Computed properties of BaCa2PbS (P4/mmm)

BaCa2PbS was built from Ba3PbO (Pm-3m) by replacing 66.7% of the Ba by Ca in an ordered pattern, then replacing O by S.

Method
PBE: plane-wave DFT (Quantum ESPRESSO), gave the structure
MACE-MPA-0: machine-learned potential, relaxed for itself

Computing times, on virtual CPUs of a shared server
Method | k-points | One run
PBE (Quantum ESPRESSO) | 8×8×7 | 2.7 min on 2 CPUs
MACE-MPA-0 | n/a | under 1 s on 1 CPU
One run is the wall time to compute the 5-atom cell from scratch, at fixed geometry with those k-points, plus any analysis of its bands, orbitals and charges, which differs between methods.

A machine-learned potential finds that this structure, once disturbed, distorts and gains at least 83 meV per atom. The density of states is a broadened average over interpolated bands, and can be 20% or more from the value at the Fermi level itself. The orbitals' densities at the program's own Fermi level add up to more than the PBE density of states. Two such values in three are over 10% too low, and some by half. The formation energy's elemental references include the S8 molecule.

Structure
The crystal is tetragonal (P4/mmm). Its primitive cell in POSCAR format:
BaCa2PbS
1.0
5.4323 0 0
0 5.4323 0
0 0 5.9816
S Ca Ba Pb
1 2 1 1
Direct
0.5 0.5 0.5
0.5 0 0.5
0 0.5 0.5
0.5 0.5 0
0 0 0

Properties
Formation energy (eV/atom): PBE gives −1.029, MACE-MPA-0 gives −1.010
Volume per atom (Å³): PBE gives 35.30, MACE-MPA-0 gives 36.03
Bulk modulus (GPa): MACE-MPA-0 gives 26
Density of states at E_F (states/eV per atom): PBE gives 0.19
Shear modulus (GPa): MACE-MPA-0 gives 15
Highest phonon at Γ (cm⁻¹): PBE gives 302, MACE-MPA-0 gives 235

It has no band gap in PBE, and the states at the Fermi level are mainly Ca d and Pb p.

Stability
At 0 K, PBE finds it unstable, with imaginary vibration at the zone centre (down to 55i cm⁻¹).